Computed properties of ScIn2GaO6 (R-3)

This crystal was derived from ScIn2GaO6 (R3; itself made from In2O3 by substitution) by rearranging the Sc and Ga atoms into a pattern of space group R-3.

Method
The geometry is from PBE (VASP, 520 eV cutoff) under symmetry constraints. Single-point runs followed with SCAN (VASP). Values from the machine-learned potential SevenNet-0+D3(BJ) follow a separate relaxation.

Computing times, on virtual CPUs of a shared server
Method | k-points | One run
PBE (VASP) | 4×4×4 | 3.7 min on 2 CPUs
SCAN (VASP) | 4×4×4 | 7 min on 6 CPUs
SevenNet-0+D3(BJ) | n/a | under 1 s on 1 CPU
One run is the wall time to compute the 20-atom cell from scratch, at fixed geometry with those k-points, plus any analysis of its bands, orbitals and charges, which differs between methods.

Structure
Trigonal, R-3 (No. 148, hexagonal axes), with a = 5.392 Å, c = 28.936 Å
O 18f (0.0078, 0.2975, 0.1230), 18f (0.0169, 0.3737, 0.2902)
Sc 6c (0, 0, 0.4264)
Ga 6c (0, 0, 0.0731)
In 6c (0, 0, 0.3193), 6c (0, 0, 0.1790)

Sc has 6 O at 2.07 to 2.19 Å; In has 6 O at 2.14 to 2.33 Å; Ga has 6 O at 1.99 to 2.14 Å.

Stability
At 0 K, SevenNet-0+D3(BJ) finds no imaginary vibration in a supercell of 80 atoms. In PBE another ordering, of space group R-3, lies 9 meV/atom lower.

Properties
Band gap (eV): PBE gives 2.09, SCAN gives 2.57
Formation energy (eV/atom): PBE gives −2.081, SevenNet-0+D3(BJ) gives −2.204
Volume per atom (Å³): PBE gives 12.14, SevenNet-0+D3(BJ) gives 11.93
Bulk modulus (GPa): SevenNet-0+D3(BJ) gives 171
Harmonic-mean electron mass (m_e): PBE gives 0.251

In PBE the gap is indirect; the valence edge is mainly O p.